HfS2Cl2 (P-1)

HfS2Cl2 was modelled from HfS2Br2 (P-1) by replacing Br by Cl.

How was it computed?
VASP relaxed the cell in HSE06+D3, with PBE PAW potentials (S, Cl, Hf_pv), a 450 eV cutoff, Gaussian smearing of 0.02 eV, 25% exact exchange screened at 0.2 1/Å, and energies, forces and stresses corrected to twice the k-points along each axis by r2SCAN's change. A copy was also relaxed with r2SCAN+D3(BJ) (our DFT code) and the machine-learned potential PET-MAD-S 1.6+D3(BJ).

Computing times, on virtual CPUs of a shared Intel Xeon server
Method | k-points | One run
HSE06+D3 (VASP) | 2×2×2 | not given
r2SCAN+D3(BJ) (our DFT code) | 4×4×4 | 2.2 min on 1 CPU
r2SCAN (VASP) | 4×4×4 | not given
HLE17 (VASP) | 4×4×4 | not given
HISS (our DFT code) | 2×2×2 | 65 s on 1 CPU
PET-MAD-S 1.6+D3(BJ) | n/a | under 1 s on 1 CPU
One run is the wall time to compute the 10-atom cell from scratch, at fixed geometry with those k-points, plus any analysis of its bands, orbitals and charges, which differs between methods. Semilocal runs correct the energies, forces and stresses of HSE06+D3 (VASP) for a coarse k-mesh, and a single run's time leaves them out.

The formation energy's elemental references include the S8 molecule. HSE06+D3 (VASP): In tests on layered crystals, this functional mostly had a layer's own lattice within 1%, but put the layers 2 to 3% too far apart. The HSE06+D3 k-mesh is coarse, which can put its gap about 0.1 eV off.

Where are the atoms?
Triclinic, P-1 (No. 2), with a = 6.355 Å, b = 6.666 Å, c = 7.087 Å, α = 89.0°, β = 67.4°, γ = 61.6°
S 2i (0.354, 0.569, 0.307), 2i (0.716, 0.527, 0.118)
Cl 2i (0.152, 0.021, 0.770), 2i (0.277, 0.125, 0.230)
Hf 2i (0.356, 0.786, 0.000)

What does the calculation predict?
Property | Method and value
Band gap (eV) | HSE06+D3 gives 2.67, r2SCAN+D3(BJ) gives 2.00
Formation energy (eV/atom) | r2SCAN+D3(BJ) gives −1.668, PET-MAD-S 1.6+D3(BJ) gives −1.684
Volume per atom (Å³) | HSE06+D3 gives 23.87, r2SCAN+D3(BJ) gives 23.42, PET-MAD-S 1.6+D3(BJ) gives 23.32
Bulk modulus (GPa) | PET-MAD-S 1.6+D3(BJ) gives 25

In HSE06+D3 the gap is indirect.

What is known of its stability?
At 0 K, HSE06+D3 finds no imaginary vibration at the zone centre.